Relaxed structures: BiFeO3

Hydrostatic pressure was applied to BiFeO3. The atoms and the lattice relaxed at each pressure.

BiFeO3 (Pnma), spin-polarized, not the ground state, relaxed in r2SCAN (VASP):
{"group": "Pnma", "cell": {"a": 5.681, "b": 7.816, "c": 5.444}, "sites": [["Bi", "4c", 0.0508, 0.25, 0.491], ["Fe", "4a", 0, 0, 0], ["O", "4c", 0.0285, 0.75, 0.0998], ["O", "8d", 0.1969, 0.5475, 0.6917]]}

BiFeO3 (Pnma), at 2 GPa, spin-polarized, not the ground state, relaxed in r2SCAN (VASP):
{"group": "Pnma", "cell": {"a": 5.659, "b": 7.79, "c": 5.425}, "sites": [["Bi", "4c", 0.051, 0.25, 0.4908], ["Fe", "4a", 0, 0, 0], ["O", "4c", 0.0276, 0.75, 0.0992], ["O", "8d", 0.1971, 0.5472, 0.6918]]}

BiFeO3 (Pnma), at 2 GPa, spin-polarized, not the ground state, relaxed in PBEsol (VASP) (doubtful):
{"group": "Pnma", "cell": {"a": 5.478, "b": 7.619, "c": 5.341}, "sites": [["Bi", "4c", 0.0519, 0.25, 0.4911], ["Fe", "4a", 0, 0, 0], ["O", "4c", 0.0163, 0.75, 0.0767], ["O", "8d", 0.2087, 0.5381, 0.7068]]}

BiFeO3 (Pnma), at 4 GPa, spin-polarized, not the ground state, relaxed in r2SCAN (VASP):
{"group": "Pnma", "cell": {"a": 5.638, "b": 7.763, "c": 5.407}, "sites": [["Bi", "4c", 0.0513, 0.25, 0.4907], ["Fe", "4a", 0, 0, 0], ["O", "4c", 0.0268, 0.75, 0.0986], ["O", "8d", 0.1972, 0.5469, 0.6918]]}

BiFeO3 (Pnma), at 4 GPa, spin-polarized, not the ground state, relaxed in PBEsol (VASP) (doubtful):
{"group": "Pnma", "cell": {"a": 5.444, "b": 7.596, "c": 5.323}, "sites": [["Bi", "4c", 0.0503, 0.25, 0.4915], ["Fe", "4a", 0, 0, 0], ["O", "4c", 0.015, 0.75, 0.0754], ["O", "8d", 0.2094, 0.5375, 0.7072]]}

BiFeO3 (Pnma), at 6 GPa, spin-polarized, not the ground state, relaxed in r2SCAN (VASP):
{"group": "Pnma", "cell": {"a": 5.618, "b": 7.738, "c": 5.39}, "sites": [["Bi", "4c", 0.0515, 0.25, 0.4906], ["Fe", "4a", 0, 0, 0], ["O", "4c", 0.026, 0.75, 0.098], ["O", "8d", 0.1973, 0.5466, 0.6919]]}

BiFeO3 (Pnma), at 6 GPa, spin-polarized, not the ground state, relaxed in PBEsol (VASP) (doubtful):
{"group": "Pnma", "cell": {"a": 5.416, "b": 7.576, "c": 5.309}, "sites": [["Bi", "4c", 0.0488, 0.25, 0.4918], ["Fe", "4a", 0, 0, 0], ["O", "4c", 0.0137, 0.75, 0.0744], ["O", "8d", 0.2097, 0.537, 0.7075]]}
